Relaxed structures: NaH2I

In NaH2I, one I atom in 8 was replaced by S, Br or Te. All runs used one cell of 32 atoms, in which the atoms and the lattice relaxed.

NaH2I (P21/m), relaxed in r2SCAN+D3(BJ) (VASP):
{"group": "P2_1/m", "cell": {"a": 4.421, "b": 4.447, "c": 9.395, "beta": 91.77}, "sites": [["H", "4f", 0.2297, 0.1662, 0.0776], ["I", "2e", 0.2639, 0.25, 0.6832], ["Na", "2e", 0.2371, 0.25, 0.3475]]}

Br substituting for I in NaH2I (P21/m), 1 in 8, relaxed in r2SCAN+D3(BJ) (VASP):
32
Lattice="0 8.8098 0 8.7342 -4.4049 0.535 -3.7346 0 -9.623" pbc="T T T"
H -2.668 0.729 -8.803
H -2.668 1.474 -8.803
H -2.741 5.134 -8.832
H -2.741 5.879 -8.832
H 1.672 5.134 -8.635
H 1.672 5.879 -8.635
H 1.668 0.729 -8.526
H 1.668 1.474 -8.526
I -0.678 3.298 -6.455
I -0.678 7.714 -6.455
I 3.691 -1.111 -6.192
I 3.691 3.313 -6.192
Na 1.5 1.101 -5.975
Na 1.471 5.506 -6.02
Na 5.847 1.101 -5.769
Na 5.857 -3.304 -5.717
Na -0.934 3.201 -3.313
Na -0.934 7.812 -3.313
Na 3.572 -1.206 -3.046
Na 3.572 3.408 -3.046
I 1.332 1.101 -2.85
I 1.267 5.506 -2.875
Br 5.681 -3.304 -2.826
I 5.663 1.101 -2.602
H 3.375 -1.584 -0.527
H 3.576 -0.866 -0.519
H 3.576 3.068 -0.519
H 3.375 3.787 -0.527
H 7.677 -1.586 -0.262
H 7.48 -0.867 -0.276
H 7.48 3.069 -0.276
H 7.677 3.788 -0.262

Br substituting for I in NaH2I (P21/m), 1 in 8, relaxed in rev-vdW-DF2 (VASP):
32
Lattice="0 8.8854 0 8.8023 -4.4427 0.5442 -3.7609 0 -9.8345" pbc="T T T"
H -2.78 5.176 -9.063
H -2.78 5.931 -9.063
H -2.69 0.733 -9.044
H -2.69 1.488 -9.044
H 1.701 5.176 -8.869
H 1.701 5.93 -8.869
H 1.687 0.734 -8.751
H 1.687 1.488 -8.751
I -0.676 3.328 -6.566
I -0.676 7.779 -6.566
I 3.726 -1.117 -6.292
I 3.726 3.339 -6.292
Na 1.518 1.111 -6.098
Na 1.493 5.553 -6.117
Na 5.907 1.111 -5.867
Na 5.908 -3.332 -5.846
Na -0.94 3.23 -3.403
Na -0.94 7.876 -3.403
Na 3.598 -1.213 -3.121
Na 3.598 3.435 -3.121
I 1.344 1.111 -2.952
I 1.276 5.553 -2.963
Br 5.728 -3.332 -2.923
I 5.711 1.111 -2.688
H 3.391 -1.568 -0.495
H 3.582 -0.837 -0.504
H 3.582 3.058 -0.504
H 3.391 3.789 -0.495
H 7.549 -0.853 -0.256
H 7.549 3.074 -0.256
H 7.742 -1.583 -0.232
H 7.742 3.805 -0.232

Te substituting for I in NaH2I (P21/m), 1 in 8, spin-polarized, relaxed in r2SCAN+D3(BJ) (VASP):
32
Lattice="0 8.916 0 8.8486 -4.458 0.5346 -3.7825 0 -9.6651" pbc="T T T"
H -2.793 0.742 -9.02
H -2.793 1.487 -9.02
H -2.71 5.2 -8.82
H -2.71 5.945 -8.82
H 1.731 5.199 -8.661
H 1.731 5.946 -8.661
H 1.729 0.742 -8.589
H 1.729 1.487 -8.589
I -0.659 3.34 -6.492
I -0.659 7.805 -6.492
I 3.777 -1.147 -6.176
I 3.777 3.376 -6.176
Na 1.559 1.114 -6.058
Na 6.005 -3.343 -6.029
Na 1.516 5.572 -6.005
Na 5.941 1.115 -5.737
Na -0.916 3.333 -3.331
Na -0.916 7.812 -3.331
Na 3.523 -1.117 -3.006
Na 3.523 3.346 -3.006
I 1.331 1.114 -2.939
I 1.25 5.573 -2.894
Te 5.701 -3.344 -2.613
I 5.727 1.115 -2.641
H 3.441 -1.42 -0.487
H 3.194 -0.716 -0.506
H 3.194 2.945 -0.506
H 3.441 3.649 -0.487
H 7.683 -1.433 -0.261
H 7.683 3.662 -0.261
H 8.012 -0.763 -0.236
H 8.012 2.992 -0.236

Te substituting for I in NaH2I (P21/m), 1 in 8, spin-polarized, relaxed in rev-vdW-DF2 (VASP):
32
Lattice="0 8.8377 0 9.0153 -4.4189 0.5574 -3.8661 0 -9.8737" pbc="T T T"
H -2.867 0.728 -9.168
H -2.867 1.482 -9.168
H -2.755 5.146 -9.075
H -2.755 5.901 -9.075
H 1.709 0.728 -8.822
H 1.709 1.482 -8.822
H 1.713 5.146 -8.829
H 1.713 5.901 -8.829
I -0.682 3.312 -6.597
I -0.682 7.736 -6.597
I 3.831 -1.114 -6.302
I 3.831 3.324 -6.302
Na 1.561 1.105 -6.171
Na 1.549 5.524 -6.134
Na 6.079 -3.314 -6.023
Na 6.06 1.105 -5.861
Na -0.871 3.282 -3.418
Na -0.871 7.766 -3.418
Na 3.6 -1.137 -3.124
Na 3.6 3.346 -3.124
I 1.406 1.105 -3.015
I 1.286 5.524 -2.99
Te 5.852 -3.314 -2.73
I 5.857 1.105 -2.718
H 3.54 -1.429 -0.475
H 3.242 -0.735 -0.493
H 3.242 2.945 -0.493
H 3.54 3.638 -0.475
H 7.775 -1.476 -0.246
H 8.134 -0.816 -0.16
H 8.134 3.025 -0.16
H 7.775 3.685 -0.246
